Relaxed structures: Mg2Ge

In Mg2Ge, one Ge atom in 16 was replaced by In or Sn. All runs used one cell of 48 atoms, in which the atoms and the lattice relaxed.

Mg2Ge (Fm-3m), relaxed in PBE (CP2K):
{"group": "Fm-3m", "cell": {"a": 6.478}, "sites": [["Ge", "4a", 0, 0, 0], ["Mg", "8c", 0.25, 0.25, 0.25]]}

In substituting for Ge in Mg2Ge (Fm-3m), 1 in 16, relaxed in r2SCAN (VASP):
{"group": "Im-3m", "cell": {"a": 12.765}, "sites": [["Ge", "6b", 0, 0, 0.5], ["Ge", "24h", 0, 0.2514, 0.2514], ["In", "2a", 0, 0, 0], ["Mg", "16f", 0.1271, 0.1271, 0.1271], ["Mg", "48k", 0.1245, 0.3753, 0.3753]]}

In substituting for Ge in Mg2Ge (Fm-3m), 1 in 16, relaxed in PBEsol (VASP):
{"group": "Im-3m", "cell": {"a": 12.767}, "sites": [["Ge", "6b", 0, 0, 0.5], ["Ge", "24h", 0, 0.2512, 0.2512], ["In", "2a", 0, 0, 0], ["Mg", "16f", 0.1273, 0.1273, 0.1273], ["Mg", "48k", 0.1245, 0.3753, 0.3753]]}

Sn substituting for Ge in Mg2Ge (Fm-3m), 1 in 16, relaxed in r2SCAN (VASP):
{"group": "Im-3m", "cell": {"a": 12.759}, "sites": [["Ge", "6b", 0, 0, 0.5], ["Ge", "24h", 0, 0.2512, 0.2512], ["Mg", "16f", 0.1288, 0.1288, 0.1288], ["Mg", "48k", 0.1241, 0.3753, 0.3753], ["Sn", "2a", 0, 0, 0]]}

Sn substituting for Ge in Mg2Ge (Fm-3m), 1 in 16, relaxed in PBEsol (VASP):
{"group": "Im-3m", "cell": {"a": 12.767}, "sites": [["Ge", "6b", 0, 0, 0.5], ["Ge", "24h", 0, 0.2511, 0.2511], ["Mg", "16f", 0.1289, 0.1289, 0.1289], ["Mg", "48k", 0.1241, 0.3753, 0.3753], ["Sn", "2a", 0, 0, 0]]}

Sn substituting for Ge in Mg2Ge (Fm-3m), 1 in 16, relaxed in PBE (CP2K):
{"group": "Im-3m", "cell": {"a": 13.01}, "sites": [["Ge", "6b", 0, 0, 0.5], ["Ge", "24h", 0, 0.251, 0.251], ["Mg", "16f", 0.1287, 0.1287, 0.1287], ["Mg", "48k", 0.1238, 0.3752, 0.3752], ["Sn", "2a", 0, 0, 0]]}
